Relaxed structures: Sr3ScTi2O9

In Sr3ScTi2O9, one O atom in 18 (next to 2 Ti) was replaced by N or F. All runs used one cell of 30 atoms, in which the atoms and the lattice relaxed.

Sr3ScTi2O9 (P-3m1), relaxed in r2SCAN:
{"group": "P-3m1", "cell": {"a": 5.615, "c": 6.887}, "sites": [["O", "3e", 0, 0.5, 0], ["O", "6i", 0.1716, 0.3432, 0.3249], ["Sc", "1b", 0, 0, 0.5], ["Sr", "1a", 0, 0, 0], ["Sr", "2d", "1/3", "2/3", 0.6709], ["Ti", "2d", "1/3", "2/3", 0.1681]]}

Sr3ScTi2O9 (P-3m1), relaxed in HSE06:
{"group": "P-3m1", "cell": {"a": 5.603, "c": 6.872}, "sites": [["O", "3e", 0, 0.5, 0], ["O", "6i", 0.1718, 0.3437, 0.6755], ["Sc", "1b", 0, 0, 0.5], ["Sr", "1a", 0, 0, 0], ["Sr", "2d", "1/3", "2/3", 0.3281], ["Ti", "2d", "1/3", "2/3", 0.8314]]}

Sr3ScTi2O9 (P-3m1), relaxed in HSE12s:
{"group": "P-3m1", "cell": {"a": 5.578, "c": 6.843}, "sites": [["O", "3e", 0, 0.5, 0], ["O", "6i", 0.172, 0.344, 0.6756], ["Sc", "1b", 0, 0, 0.5], ["Sr", "1a", 0, 0, 0], ["Sr", "2d", "1/3", "2/3", 0.329], ["Ti", "2d", "1/3", "2/3", 0.832]]}

N substituting for O (next to 2 Ti) in Sr3ScTi2O9 (P-3m1), 1 in 18, relaxed in r2SCAN:
{"group": "C2/m", "cell": {"a": 9.838, "b": 5.604, "c": 13.681, "beta": 90.18}, "sites": [["N", "2b", 0, 0.5, 0], ["O", "2d", 0, 0.5, 0.5], ["O", "4e", 0.25, 0.25, 0], ["O", "4f", 0.25, 0.25, 0.5], ["O", "4i", 0.1791, 0, 0.3261], ["O", "4i", 0.1885, 0, 0.8241], ["O", "8j", 0.063, 0.2612, 0.1483], ["O", "8j", 0.0791, 0.2577, 0.6617], ["Sc", "4i", 0.0013, 0, 0.7491], ["Sr", "2a", 0, 0, 0], ["Sr", "2c", 0, 0, 0.5], ["Sr", "4i", 0.1649, 0.5, 0.8262], ["Sr", "4i", 0.168, 0.5, 0.3432], ["Ti", "4i", 0.163, 0.5, 0.5841], ["Ti", "4i", 0.1757, 0.5, 0.0846]]}

N substituting for O (next to 2 Ti) in Sr3ScTi2O9 (P-3m1), 1 in 18, relaxed in PBEsol:
{"group": "C2/m", "cell": {"a": 9.783, "b": 5.58, "c": 13.616, "beta": 90.14}, "sites": [["N", "2b", 0, 0.5, 0], ["O", "2d", 0, 0.5, 0.5], ["O", "4e", 0.25, 0.25, 0], ["O", "4f", 0.25, 0.25, 0.5], ["O", "4i", 0.1803, 0, 0.3251], ["O", "4i", 0.1906, 0, 0.8221], ["O", "8j", 0.0607, 0.2605, 0.1474], ["O", "8j", 0.0775, 0.2574, 0.6614], ["Sc", "4i", 0.001, 0, 0.7496], ["Sr", "2a", 0, 0, 0], ["Sr", "2c", 0, 0, 0.5], ["Sr", "4i", 0.1637, 0.5, 0.8268], ["Sr", "4i", 0.1681, 0.5, 0.3438], ["Ti", "4i", 0.1628, 0.5, 0.5844], ["Ti", "4i", 0.1749, 0.5, 0.0847]]}

N substituting for O (next to 2 Ti) in Sr3ScTi2O9 (P-3m1), 1 in 18, relaxed in HSE12s:
{"group": "C2/m", "cell": {"a": 9.832, "b": 5.554, "c": 13.551, "beta": 90.13}, "sites": [["N", "2b", 0, 0.5, 0], ["O", "2d", 0, 0.5, 0.5], ["O", "4e", 0.25, 0.25, 0], ["O", "4f", 0.25, 0.25, 0.5], ["O", "4i", 0.1796, 0, 0.3251], ["O", "4i", 0.1907, 0, 0.8231], ["O", "8j", 0.0582, 0.2662, 0.1436], ["O", "8j", 0.0789, 0.2585, 0.6622], ["Sc", "4i", 0.0013, 0, 0.7496], ["Sr", "2a", 0, 0, 0], ["Sr", "2c", 0, 0, 0.5], ["Sr", "4i", 0.1643, 0.5, 0.8242], ["Sr", "4i", 0.1682, 0.5, 0.3448], ["Ti", "4i", 0.1628, 0.5, 0.5845], ["Ti", "4i", 0.1792, 0.5, 0.0843]]}

F substituting for O (next to 2 Ti) in Sr3ScTi2O9 (P-3m1), 1 in 18, relaxed in r2SCAN:
{"group": "C2/m", "cell": {"a": 9.775, "b": 5.594, "c": 13.797, "beta": 90.82}, "sites": [["F", "2b", 0, 0.5, 0], ["O", "2d", 0, 0.5, 0.5], ["O", "4e", 0.25, 0.25, 0], ["O", "4f", 0.25, 0.25, 0.5], ["O", "4i", 0.1733, 0, 0.1683], ["O", "4i", 0.18, 0, 0.6677], ["O", "8j", 0.0793, 0.2566, 0.3387], ["O", "8j", 0.0797, 0.2587, 0.8429], ["Sc", "4i", 0.0068, 0, 0.7487], ["Sr", "2a", 0, 0, 0], ["Sr", "2c", 0, 0, 0.5], ["Sr", "4i", 0.1604, 0.5, 0.1695], ["Sr", "4i", 0.1704, 0.5, 0.6587], ["Ti", "4i", 0.1634, 0.5, 0.4156], ["Ti", "4i", 0.1796, 0.5, 0.9092]]}

F substituting for O (next to 2 Ti) in Sr3ScTi2O9 (P-3m1), 1 in 18, relaxed in PBEsol:
{"group": "C2/m", "cell": {"a": 9.729, "b": 5.567, "c": 13.737, "beta": 90.84}, "sites": [["F", "2b", 0, 0.5, 0], ["O", "2d", 0, 0.5, 0.5], ["O", "4e", 0.25, 0.25, 0], ["O", "4f", 0.25, 0.25, 0.5], ["O", "4i", 0.1748, 0, 0.17], ["O", "4i", 0.1813, 0, 0.669], ["O", "8j", 0.0775, 0.2583, 0.8438], ["O", "8j", 0.0779, 0.256, 0.3392], ["Sc", "4i", 0.0072, 0, 0.749], ["Sr", "2a", 0, 0, 0], ["Sr", "2c", 0, 0, 0.5], ["Sr", "4i", 0.1594, 0.5, 0.1696], ["Sr", "4i", 0.1709, 0.5, 0.6584], ["Ti", "4i", 0.163, 0.5, 0.4157], ["Ti", "4i", 0.1793, 0.5, 0.9094]]}

F substituting for O (next to 2 Ti) in Sr3ScTi2O9 (P-3m1), 1 in 18, relaxed in HSE06:
{"group": "C2/m", "cell": {"a": 9.767, "b": 5.578, "c": 13.773, "beta": 90.96}, "sites": [["F", "2b", 0, 0.5, 0], ["O", "2d", 0, 0.5, 0.5], ["O", "4e", 0.25, 0.25, 0], ["O", "4f", 0.25, 0.25, 0.5], ["O", "4i", 0.1714, 0, 0.1665], ["O", "4i", 0.1798, 0, 0.6669], ["O", "8j", 0.0802, 0.257, 0.3384], ["O", "8j", 0.0818, 0.2592, 0.8424], ["Sc", "4i", 0.0075, 0, 0.7483], ["Sr", "2a", 0, 0, 0], ["Sr", "2c", 0, 0, 0.5], ["Sr", "4i", 0.1601, 0.5, 0.1709], ["Sr", "4i", 0.1701, 0.5, 0.6572], ["Ti", "4i", 0.1633, 0.5, 0.4155], ["Ti", "4i", 0.1809, 0.5, 0.9089]]}

F substituting for O (next to 2 Ti) in Sr3ScTi2O9 (P-3m1), 1 in 18, relaxed in HSE12s:
{"group": "C2/m", "cell": {"a": 9.719, "b": 5.556, "c": 13.713, "beta": 90.86}, "sites": [["F", "2b", 0, 0.5, 0], ["O", "2d", 0, 0.5, 0.5], ["O", "4e", 0.25, 0.25, 0], ["O", "4f", 0.25, 0.25, 0.5], ["O", "4i", 0.1719, 0, 0.1665], ["O", "4i", 0.1796, 0, 0.6668], ["O", "8j", 0.0804, 0.2573, 0.3385], ["O", "8j", 0.0816, 0.2593, 0.8425], ["Sc", "4i", 0.0067, 0, 0.7484], ["Sr", "2a", 0, 0, 0], ["Sr", "2c", 0, 0, 0.5], ["Sr", "4i", 0.161, 0.5, 0.171], ["Sr", "4i", 0.1697, 0.5, 0.6579], ["Ti", "4i", 0.1637, 0.5, 0.4157], ["Ti", "4i", 0.1802, 0.5, 0.9093]]}
